Orthorhombic Pt6Cu5Sb from first principles

The starting structure is a calculated one from the Alexandria database (agm006069369).

The geometry is from r2SCAN (our DFT code, 500 eV cutoff) under symmetry constraints. Single-point runs followed with the hybrid HSE06 (our DFT code). Values from PBEsol (our DFT code) and the machine-learned potential PET-OMat-S follow a separate relaxation.

Computing times, on virtual CPUs of a shared AMD EPYC server
Method | k-points | One run
r2SCAN (our DFT code) | 8×8×8 | 1.7 min on 2 CPUs
r2SCAN (VASP) | 8×8×8 | not given
PBEsol (our DFT code) | 8×8×8 | 2 min on 1 CPU
r2SCAN+SOC (our DFT code) | 8×8×8 | 2 min on 6 CPUs
HSE06 (our DFT code) | 8×8×8 | 91 s on 16 CPUs
HSE03 (our DFT code) | 8×8×8 | 96 s on 16 CPUs
PET-OMat-S | n/a | under 1 s on 1 CPU
One run is the wall time to compute the 12-atom cell from scratch, at fixed geometry with those k-points, plus any analysis of its bands, orbitals and charges, which differs between methods.

HSE06 tends to make a metal's bands too wide and its moments too large, so a GGA is often nearer to measurement. The density of states is a broadened average over interpolated bands, and can be 20% or more from the value at the Fermi level itself.

The crystal is orthorhombic (Immm). Its primitive cell in POSCAR format:
Pt6Cu5Sb
1.0
-3.9925 0 0
0 7.125 0
1.9962 -3.5625 -5.9715
Cu Sb Pt
5 1 6
Direct
0.5 0 0
0.8319 0.8319 0.6638
0.1681 0.1681 0.3362
0.176 0.676 0.352
0.824 0.324 0.648
0.5 0.5 0
0 0.2415 0
0 0.7585 0
0.6679 0.9191 0.3359
0.3321 0.0809 0.6641
0.6679 0.4167 0.3359
0.3321 0.5833 0.6641

Formation energy (eV/atom): r2SCAN gives −0.226, PBEsol gives −0.197, PET-OMat-S gives −0.204
Volume per atom (Å³): r2SCAN gives 14.16, PBEsol gives 13.93, PET-OMat-S gives 14.50
Bulk modulus (GPa): PBEsol gives 215, PET-OMat-S gives 182
Density of states within 0.4 eV of E_F (states/eV per atom): r2SCAN gives 0.41, HSE06 gives 0.29, PBEsol gives 0.46
Shear modulus (GPa): PBEsol gives 68, PET-OMat-S gives 58
Debye temperature from elasticity (K): PBEsol gives 286, PET-OMat-S gives 266

It has no band gap in r2SCAN, and the states at the Fermi level are mainly Pt d and Cu d. It has none in HSE06 or HSE03 either.

At 0 K, PBEsol finds no imaginary vibration at the zone centre.